Relaxed structures: InBP2

In InBP2, one In atom in 8 (site 2 of 2) was replaced by Ga or Ge. All runs used one cell of 32 atoms, in which the atoms and the lattice relaxed.

InBP2 (R3m), relaxed in r2SCAN+SOC:
{"group": "R3m", "cell": {"a": 3.673, "c": 37.512}, "sites": [["B", "3a", 0, 0, 0.009], ["B", "3a", 0, 0, 0.7441], ["In", "3a", 0, 0, 0.2588], ["In", "3a", 0, 0, 0.4943], ["P", "3a", 0, 0, 0.0611], ["P", "3a", 0, 0, 0.3263], ["P", "3a", 0, 0, 0.5603], ["P", "3a", 0, 0, 0.796]]}

InBP2 (R3m), relaxed in HSE06:
{"group": "R3m", "cell": {"a": 3.659, "c": 37.465}, "sites": [["B", "3a", 0, 0, 0.009], ["B", "3a", 0, 0, 0.744], ["In", "3a", 0, 0, 0.259], ["In", "3a", 0, 0, 0.4942], ["P", "3a", 0, 0, 0.0611], ["P", "3a", 0, 0, 0.3265], ["P", "3a", 0, 0, 0.5603], ["P", "3a", 0, 0, 0.7959]]}

Ga substituting for In (site 2 of 2) in InBP2 (R3m), 1 in 8, relaxed in r2SCAN:
{"group": "R3m", "cell": {"a": 7.314, "c": 37.221}, "sites": [["B", "3a", 0, 0, 0.4914], ["B", "3a", 0, 0, 0.7558], ["B", "9b", 0.1667, 0.3335, 0.8252], ["B", "9b", 0.1668, 0.3337, 0.0894], ["Ga", "3a", 0, 0, 0.2427], ["In", "3a", 0, 0, 0.0066], ["In", "9b", 0.0015, 0.5007, 0.0044], ["In", "9b", 0.1678, 0.3355, 0.5744], ["P", "3a", 0, 0, 0.1771], ["P", "3a", 0, 0, 0.4392], ["P", "3a", 0, 0, 0.7032], ["P", "3a", 0, 0, 0.9406], ["P", "9b", 0.0138, 0.5069, 0.9374], ["P", "9b", 0.1673, 0.3347, 0.5071], ["P", "9b", 0.1677, 0.3354, 0.7726], ["P", "9b", 0.1679, 0.3358, 0.0373]]}

Ga substituting for In (site 2 of 2) in InBP2 (R3m), 1 in 8, relaxed in PBEsol:
{"group": "R3m", "cell": {"a": 7.237, "c": 37.16}, "sites": [["B", "3a", 0, 0, 0.4916], ["B", "3a", 0, 0, 0.7565], ["B", "9b", 0.1669, 0.3339, 0.8253], ["B", "9b", 0.167, 0.334, 0.09], ["Ga", "3a", 0, 0, 0.2419], ["In", "3a", 0, 0, 0.0066], ["In", "9b", 0.001, 0.5005, 0.0041], ["In", "9b", 0.168, 0.336, 0.5737], ["P", "3a", 0, 0, 0.1764], ["P", "3a", 0, 0, 0.4393], ["P", "3a", 0, 0, 0.7038], ["P", "3a", 0, 0, 0.941], ["P", "9b", 0.0137, 0.5069, 0.9375], ["P", "9b", 0.1673, 0.3345, 0.5065], ["P", "9b", 0.1676, 0.3353, 0.7726], ["P", "9b", 0.1684, 0.3368, 0.0379]]}

Ga substituting for In (site 2 of 2) in InBP2 (R3m), 1 in 8, relaxed in r2SCAN+SOC:
{"group": "R3m", "cell": {"a": 7.313, "c": 37.214}, "sites": [["B", "3a", 0, 0, 0.4914], ["B", "3a", 0, 0, 0.7558], ["B", "9b", 0.1667, 0.3335, 0.8252], ["B", "9b", 0.1668, 0.3337, 0.0894], ["Ga", "3a", 0, 0, 0.2427], ["In", "3a", 0, 0, 0.0066], ["In", "9b", 0.0013, 0.5007, 0.0044], ["In", "9b", 0.1677, 0.3355, 0.5744], ["P", "3a", 0, 0, 0.1771], ["P", "3a", 0, 0, 0.4392], ["P", "3a", 0, 0, 0.7032], ["P", "3a", 0, 0, 0.9406], ["P", "9b", 0.0138, 0.5069, 0.9374], ["P", "9b", 0.1673, 0.3346, 0.5071], ["P", "9b", 0.1677, 0.3354, 0.7726], ["P", "9b", 0.1679, 0.3359, 0.0373]]}

Ga substituting for In (site 2 of 2) in InBP2 (R3m), 1 in 8, relaxed in HSE06:
{"group": "R3m", "cell": {"a": 7.286, "c": 37.179}, "sites": [["B", "3a", 0, 0, 0.4914], ["B", "3a", 0, 0, 0.756], ["B", "9b", 0.1669, 0.3337, 0.8251], ["B", "9b", 0.1669, 0.3337, 0.0896], ["Ga", "3a", 0, 0, 0.2424], ["In", "3a", 0, 0, 0.0066], ["In", "9b", 0.0012, 0.5006, 0.0045], ["In", "9b", 0.1676, 0.3352, 0.5743], ["P", "3a", 0, 0, 0.1767], ["P", "3a", 0, 0, 0.4392], ["P", "3a", 0, 0, 0.7033], ["P", "3a", 0, 0, 0.9405], ["P", "9b", 0.0135, 0.5068, 0.9376], ["P", "9b", 0.1672, 0.3344, 0.5069], ["P", "9b", 0.1676, 0.3352, 0.7725], ["P", "9b", 0.1679, 0.3358, 0.0374]]}

Ge substituting for In (site 2 of 2) in InBP2 (R3m), 1 in 8, relaxed in r2SCAN:
{"group": "R3m", "cell": {"a": 7.273, "c": 37.661}, "sites": [["B", "3a", 0, 0, 0.2438], ["B", "3a", 0, 0, 0.5092], ["B", "9b", 0.0037, 0.5019, 0.509], ["B", "9b", 0.1673, 0.3346, 0.5773], ["Ge", "3a", 0, 0, 0.7548], ["In", "3a", 0, 0, 0.9944], ["In", "9b", 0.0007, 0.5003, 0.9944], ["In", "9b", 0.0009, 0.5005, 0.76], ["P", "3a", 0, 0, 0.0603], ["P", "3a", 0, 0, 0.2954], ["P", "3a", 0, 0, 0.5611], ["P", "3a", 0, 0, 0.8267], ["P", "9b", 0.0021, 0.501, 0.5609], ["P", "9b", 0.1667, 0.3334, 0.629], ["P", "9b", 0.1671, 0.3341, 0.1601], ["P", "9b", 0.1717, 0.3434, 0.3941]]}

Ge substituting for In (site 2 of 2) in InBP2 (R3m), 1 in 8, relaxed in PBEsol:
{"group": "R3m", "cell": {"a": 7.158, "c": 37.831}, "sites": [["B", "3a", 0, 0, 0.0093], ["B", "3a", 0, 0, 0.743], ["B", "9b", 0.004, 0.502, 0.009], ["B", "9b", 0.1673, 0.3345, 0.0767], ["Ge", "3a", 0, 0, 0.2553], ["In", "3a", 0, 0, 0.4957], ["In", "9b", 0.0022, 0.5011, 0.4948], ["In", "9b", 0.1678, 0.3356, 0.5942], ["P", "3a", 0, 0, 0.0611], ["P", "3a", 0, 0, 0.3276], ["P", "3a", 0, 0, 0.5609], ["P", "3a", 0, 0, 0.7941], ["P", "9b", 0.0015, 0.5007, 0.0606], ["P", "9b", 0.1671, 0.3343, 0.1282], ["P", "9b", 0.1672, 0.3343, 0.6606], ["P", "9b", 0.1715, 0.3431, 0.8935]]}

Ge substituting for In (site 2 of 2) in InBP2 (R3m), 1 in 8, relaxed in r2SCAN+SOC:
{"group": "R3m", "cell": {"a": 7.269, "c": 37.669}, "sites": [["B", "3a", 0, 0, 0.2563], ["B", "3a", 0, 0, 0.9908], ["B", "9b", 0.0013, 0.5007, 0.2561], ["B", "9b", 0.1686, 0.3372, 0.3243], ["Ge", "3a", 0, 0, 0.7453], ["In", "3a", 0, 0, 0.5056], ["In", "9b", 0.1671, 0.3341, 0.0733], ["In", "9b", 0.1672, 0.3343, 0.8389], ["P", "3a", 0, 0, 0.2047], ["P", "3a", 0, 0, 0.4396], ["P", "3a", 0, 0, 0.6733], ["P", "3a", 0, 0, 0.9389], ["P", "9b", 0.0009, 0.5004, 0.6732], ["P", "9b", 0.0099, 0.505, 0.4392], ["P", "9b", 0.1667, 0.3334, 0.5377], ["P", "9b", 0.1677, 0.3354, 0.2725]]}

Ge substituting for In (site 2 of 2) in InBP2 (R3m), 1 in 8, relaxed in HSE06:
{"group": "R3m", "cell": {"a": 7.244, "c": 37.599}, "sites": [["B", "3a", 0, 0, 0.2564], ["B", "3a", 0, 0, 0.9908], ["B", "9b", 0.0011, 0.5005, 0.2563], ["B", "9b", 0.1683, 0.3365, 0.3243], ["Ge", "3a", 0, 0, 0.745], ["In", "3a", 0, 0, 0.5056], ["In", "9b", 0.1669, 0.3339, 0.0732], ["In", "9b", 0.1671, 0.3342, 0.839], ["P", "3a", 0, 0, 0.2047], ["P", "3a", 0, 0, 0.4396], ["P", "3a", 0, 0, 0.6732], ["P", "3a", 0, 0, 0.9388], ["P", "9b", 0.0001, 0.5001, 0.2044], ["P", "9b", 0.0006, 0.5003, 0.6731], ["P", "9b", 0.0098, 0.5049, 0.4392], ["P", "9b", 0.1676, 0.3352, 0.2724]]}
